Cd7Se5Te2 (R-3m)

Cd7Se5Te2 was derived from Pb7Se5Te2 (R-3m; itself made from PbSe by substitution) by replacing Pb by Cd.

How was it computed?
r2SCAN: meta-GGA DFT, gave the structure
PBEsol: plane-wave DFT, relaxed for itself
PET-MAD-S 1.6: machine-learned potential, relaxed for itself

Computing times, on virtual CPUs of a shared AMD EPYC server
Method | k-points | One run
r2SCAN | 9×9×9 | 3.4 min on 2 CPUs
PBEsol | 9×9×9 | 3.2 min on 2 CPUs
HSE06 | 5×5×5 | 67 s on 12 CPUs
PET-MAD-S 1.6 | n/a | under 1 s on 1 CPU
One run is the wall time to compute the 14-atom cell from scratch, at fixed geometry with those k-points, plus any analysis of its bands, orbitals and charges, which differs between methods.

A machine-learned potential finds that this structure, once disturbed, distorts and gains at least 33 meV per atom. The density of states is a broadened average over interpolated bands, and can be 20% or more from the value at the Fermi level itself.

Where are the atoms?
Trigonal, R-3m (No. 166, hexagonal axes), with a = 4.091 Å, c = 70.701 Å
Se 6c (0, 0, 0.2125), 3b (0, 0, 1/2), 6c (0, 0, 0.0749)
Te 6c (0, 0, 0.3593)
Cd 6c (0, 0, 0.4317), 6c (0, 0, 0.1439), 6c (0, 0, 0.2807), 3a (0, 0, 0)

What does the calculation predict?
Formation energy (eV/atom): r2SCAN gives −0.572, PBEsol gives −0.408, PET-MAD-S 1.6 gives −0.578
Volume per atom (Å³): r2SCAN gives 24.39, PBEsol gives 23.59, PET-MAD-S 1.6 gives 24.37
Bulk modulus (GPa): PET-MAD-S 1.6 gives 59
Density of states within 0.4 eV of E_F (states/eV per atom): r2SCAN gives 0.17, PBEsol gives 0.25
Highest phonon at Γ (cm⁻¹): r2SCAN gives 165, PBEsol gives 160, PET-MAD-S 1.6 gives 160

It has no band gap in r2SCAN.

What is known of its stability?
At 0 K, r2SCAN finds no imaginary vibration at the zone centre.